Relaxed structures: AuAl

In AuAl, every Al atom was replaced by Si, Ga or Sn. Each began in the structure of AuAl, and the atoms and the lattice relaxed within its symmetry.

AuAl (Pnma), relaxed in HISS (our DFT code) (doubtful: it relaxed to a cell whose proportions differ from the given one's by over 8%):
{"group": "Pnma", "cell": {"a": 6.337, "b": 3.364, "c": 6.387}, "sites": [["Al", "4c", 0.1758, 0.25, 0.937], ["Au", "4c", 0.0078, 0.25, 0.3135]]}

AuAl (Pnma), relaxed in vdW-DF-C09 (SIESTA) (doubtful: it relaxed to a cell whose proportions differ from the given one's by over 8%):
{"group": "Pnma", "cell": {"a": 6.498, "b": 3.277, "c": 6.472}, "sites": [["Al", "4c", 0.1811, 0.25, 0.0598], ["Au", "4c", 0.0121, 0.25, 0.6889]]}

AuSi (Pnma), relaxed in r2SCAN (our DFT code):
{"group": "Pnma", "cell": {"a": 7.318, "b": 3.91, "c": 5.265}, "sites": [["Au", "4c", 0.0777, 0.75, 0.3315], ["Si", "4c", 0.1281, 0.25, 0.0535]]}

AuSi (Pnma), relaxed in PBEsol (our DFT code):
{"group": "Pnma", "cell": {"a": 7.094, "b": 3.968, "c": 5.213}, "sites": [["Au", "4c", 0.0693, 0.75, 0.3337], ["Si", "4c", 0.1311, 0.25, 0.0663]]}

AuSi (Pnma), relaxed in HSE06 (our DFT code):
{"group": "Pnma", "cell": {"a": 7.217, "b": 4.042, "c": 5.118}, "sites": [["Au", "4c", 0.0754, 0.75, 0.3373], ["Si", "4c", 0.1245, 0.25, 0.0675]]}

AuSn (Pnma), relaxed in HISS (our DFT code):
{"group": "Pnma", "cell": {"a": 8.679, "b": 3.491, "c": 5.688}, "sites": [["Au", "4c", 0.0891, 0.25, 0.6582], ["Sn", "4c", 0.1501, 0.25, 0.1463]]}

AuSn (Pnma), relaxed in HSE06 (our DFT code):
{"group": "Pnma", "cell": {"a": 8.684, "b": 3.517, "c": 5.7}, "sites": [["Au", "4c", 0.0884, 0.25, 0.6585], ["Sn", "4c", 0.1512, 0.25, 0.1467]]}

AuSn (Pnma), relaxed in vdW-DF-C09 (SIESTA) (doubtful: it relaxed to a cell whose proportions differ from the given one's by over 8%):
{"group": "Pnma", "cell": {"a": 8.888, "b": 3.472, "c": 5.625}, "sites": [["Au", "4c", 0.0858, 0.25, 0.658], ["Sn", "4c", 0.1555, 0.25, 0.1485]]}

AuSi (Pnma), held on the lattice of AuAl, relaxed in r2SCAN (our DFT code):
{"group": "Pnma", "cell": {"a": 6.176, "b": 3.547, "c": 6.298}, "sites": [["Au", "4c", 0.0552, 0.25, 0.3098], ["Si", "4c", 0.1684, 0.25, 0.928]]}

AuSi (Pnma), held on the lattice of AuAl, relaxed in PBEsol (our DFT code):
{"group": "Pnma", "cell": {"a": 6.17, "b": 3.52, "c": 6.272}, "sites": [["Au", "4c", 0.0461, 0.25, 0.3119], ["Si", "4c", 0.1702, 0.25, 0.9282]]}

AuSi (Pnma), held on the lattice of AuAl, relaxed in HSE06 (our DFT code):
{"group": "Pnma", "cell": {"a": 6.355, "b": 3.382, "c": 6.387}, "sites": [["Au", "4c", 0.0673, 0.25, 0.3141], ["Si", "4c", 0.1621, 0.25, 0.9312]]}
